Relaxed structures: LaYAl2O6

In LaYAl2O6, every Y atom was replaced by Sc or Lu. Each began in the structure of LaYAl2O6, and the atoms and the lattice relaxed within its symmetry.

LaLuAl2O6 (R32), unstable to distortion according to a learned potential, relaxed in PBEsol (GPAW):
{"group": "R32", "cell": {"a": 5.31, "c": 12.854}, "sites": [["Al", "6c", 0, 0, 0.2502], ["La", "3a", 0, 0, 0], ["Lu", "3b", 0, 0, 0.5], ["O", "9d", 0, 0.4474, 0], ["O", "9e", 0, 0.5818, 0.5]]}
